Relaxed structures: ZrNiSi

One point defect at a time was put into ZrNiSi: Zr interstitial; C interstitial. The perfect cell has 24 atoms. Its lattice was held, and the atoms relaxed.

A neutral Zr interstitial in ZrNiSi (Imm2), 24-atom cell, relaxed in r2SCAN:
25
Lattice="3.932 -6.6506 0 3.932 6.6506 0 -3.932 0 6.8726" pbc="T T T"
Ni 1.966 0.316 0.718
Zr 1.966 2.759 0.874
Ni 1.966 -2.014 1.004
Ni 5.898 -1.532 0.981
Ni 5.898 2.064 0.968
Si -0.01 -1.872 2.101
Si 3.942 -1.872 2.101
Si -0.013 1.791 2.154
Si 3.945 1.791 2.154
Zr 5.898 0.018 3.042
Zr 1.966 -0.016 3.195
Zr 1.966 -3.318 3.459
Zr 1.966 3.394 3.62
Ni -0.024 -1.297 4.37
Ni 3.956 -1.297 4.37
Ni 0.002 1.364 4.373
Ni 3.93 1.364 4.373
Si 1.966 -1.639 5.545
Si -1.966 1.401 5.476
Si 1.966 1.54 5.482
Si -1.966 -1.244 5.617
Zr -0.253 -3.231 6.23
Zr 0.253 3.42 6.23
Zr 0.246 0.055 6.785
Zr 3.686 0.055 6.785

A neutral Zr interstitial in ZrNiSi (Imm2), 24-atom cell, relaxed in PBEsol:
25
Lattice="3.9204 -6.5609 0 3.9204 6.5609 0 -3.9204 0 6.8574" pbc="T T T"
Ni 1.96 0.32 0.736
Zr 1.96 2.748 0.883
Ni 1.96 -2.004 0.997
Ni 5.881 -1.475 0.98
Ni 5.881 2.022 0.957
Si -0.007 -1.85 2.097
Si 3.928 -1.85 2.097
Si -0.013 1.763 2.144
Si 3.934 1.763 2.144
Zr 5.881 0.019 3.047
Zr 1.96 -0.018 3.184
Zr 1.96 -3.275 3.444
Zr 1.96 3.344 3.612
Ni -0.025 -1.279 4.359
Ni 3.945 -1.279 4.359
Ni 0.001 1.341 4.361
Ni 3.92 1.341 4.361
Si 1.96 -1.606 5.527
Si -1.96 1.407 5.475
Si 1.96 1.503 5.47
Si -1.96 -1.232 5.606
Zr -0.24 -3.199 6.214
Zr 0.24 3.361 6.214
Zr 0.23 0.054 6.769
Zr 3.69 0.054 6.769

A neutral C interstitial in ZrNiSi (Imm2), 24-atom cell, relaxed in r2SCAN:
{"group": "Fmm2", "cell": {"a": 7.864, "b": 13.301, "c": 13.745}, "sites": [["C", "4a", 0, 0, 0.3132], ["Ni", "8c", 0, 0.0949, 0.1948], ["Ni", "8c", 0, 0.1033, 0.6884], ["Ni", "16e", 0.2485, 0.1521, 0.9422], ["Si", "8c", 0, 0.1434, 0.8575], ["Si", "8c", 0, 0.1439, 0.3579], ["Si", "16e", 0.2497, 0.1093, 0.1058], ["Zr", "4a", 0, 0, 0.0047], ["Zr", "4a", 0, 0, 0.5013], ["Zr", "8b", 0.25, 0.25, 0.258], ["Zr", "8c", 0, 0.249, 0.0462], ["Zr", "8d", 0.2284, 0, 0.7942]]}

A neutral C interstitial in ZrNiSi (Imm2), 24-atom cell, relaxed in PBEsol:
{"group": "Fmm2", "cell": {"a": 7.841, "b": 13.122, "c": 13.715}, "sites": [["C", "4a", 0, 0, 0.3135], ["Ni", "8c", 0, 0.0947, 0.1956], ["Ni", "8c", 0, 0.1026, 0.6883], ["Ni", "16e", 0.2484, 0.1523, 0.9423], ["Si", "8c", 0, 0.1445, 0.8572], ["Si", "8c", 0, 0.1464, 0.3582], ["Si", "16e", 0.2494, 0.1078, 0.1056], ["Zr", "4a", 0, 0, 0.0041], ["Zr", "4a", 0, 0, 0.4999], ["Zr", "8b", 0.25, 0.25, 0.2568], ["Zr", "8c", 0, 0.2488, 0.0473], ["Zr", "8d", 0.2283, 0, 0.7947]]}
